Relaxed structures: MgCdZn4O6

One point defect at a time was put into MgCdZn4O6: O vacancy (next to 1 Cd and 3 Zn); O vacancy (next to 1 Mg and 3 Zn); Zn interstitial. The perfect cell has 24 atoms. Its lattice was held, and the atoms relaxed.

MgCdZn4O6 (Pmm2), relaxed in PBEsol (VASP):
{"group": "Pmm2", "cell": {"a": 3.274, "b": 9.909, "c": 4.616}, "sites": [["Cd", "1b", 0, 0.5, 0.9894], ["Mg", "1c", 0.5, 0, 0.503], ["O", "1a", 0, 0, 0.7417], ["O", "1d", 0.5, 0.5, 0.3046], ["O", "2g", 0, 0.3145, 0.7369], ["O", "2h", 0.5, 0.1609, 0.2453], ["Zn", "2g", 0, 0.1588, 0.0017], ["Zn", "2h", 0.5, 0.323, 0.4967]]}

A neutral O vacancy (next to 1 Cd and 3 Zn) in MgCdZn4O6 (Pmm2), 24-atom cell, relaxed in PBEsol (VASP):
23
Lattice="-3.2741 0 -4.6162 3.2741 0 -4.6162 0 -9.9092 0" pbc="T T T"
Zn 0 -8.302 -9.206
Zn 0 -1.569 -9.22
Mg -1.64 -9.889 -6.893
Mg 1.64 -9.889 -6.893
Zn -1.591 -6.646 -6.875
Zn 1.591 -6.646 -6.875
O 0 -9.838 -5.753
O 0 -3.232 -5.807
Cd 0 -5.338 -4.878
Zn 0 -8.199 -4.623
Zn 0 -1.64 -4.622
O -1.637 -1.583 -3.469
O 1.637 -1.583 -3.469
O -1.638 -8.249 -3.441
O 1.638 -8.249 -3.441
O -1.566 -4.977 -3.282
O 1.566 -4.977 -3.282
Zn -1.637 -3.235 -2.34
Zn 1.637 -3.235 -2.34
O 0 -9.879 -1.165
O 0 -6.771 -1.208
O 0 -3.098 -1.227
Cd 0 -4.914 -0.032

A neutral O vacancy (next to 1 Mg and 3 Zn) in MgCdZn4O6 (Pmm2), 24-atom cell, relaxed in PBEsol (VASP):
23
Lattice="-3.2741 0 -4.6162 3.2741 0 -4.6162 0 -9.9092 0" pbc="T T T"
Zn 0.012 -8.34 -9.19
Mg -1.637 -0.044 -6.904
Mg 1.637 -9.861 -6.763
O 0.051 -3.084 -5.918
O 0.003 -6.807 -5.815
O -0.031 -0.051 -5.738
Cd 0.015 -4.91 -4.712
Zn -0.012 -8.34 -4.573
Zn -3.153 -1.662 -4.536
Zn -0.122 -1.662 -4.536
O 1.637 -8.34 -3.46
O 1.637 -1.609 -3.525
O -1.637 -8.345 -3.421
O -1.637 -4.919 -3.254
O 1.637 -4.974 -3.228
Zn -1.637 -3.024 -2.554
Zn -1.637 -6.655 -2.324
Zn 1.637 -6.715 -2.319
Zn 1.637 -3.211 -2.348
O -0.051 -3.084 -1.302
O -0.003 -6.807 -1.199
O 0.031 -0.051 -1.122
Cd -0.015 -4.91 -0.096

A neutral Zn interstitial in MgCdZn4O6 (Pmm2), 24-atom cell, relaxed in PBEsol (VASP):
25
Lattice="-3.2741 0 -4.6162 3.2741 0 -4.6162 0 -9.9092 0" pbc="T T T"
Cd 0.157 -4.7 -8.802
Mg 1.483 -0.023 -6.904
Zn 1.407 -2.993 -6.761
O 0.063 -6.994 -6.078
O -0.135 -0.031 -5.84
O -0.208 -3 -5.693
Cd 0.494 -5.04 -5.147
Zn -0.069 -8.345 -4.685
Zn 3.139 -8.262 -4.684
Zn 3.152 -1.439 -4.598
Zn -0.172 -1.482 -4.515
O -1.23 -5.63 -3.862
O -1.74 -8.587 -3.689
O 1.533 -8.283 -3.546
O 1.515 -1.477 -3.497
O -1.808 -1.586 -3.44
O 1.476 -4.872 -3.037
Zn -1.639 -7.057 -2.554
Mg 1.515 -9.825 -2.301
Zn 1.636 -6.754 -2.314
Zn 1.58 -2.992 -2.285
Zn -0.419 -4.898 -2.227
O -0.145 -9.85 -1.25
O -0.066 -6.714 -1.291
O -0.059 -3.031 -1.15
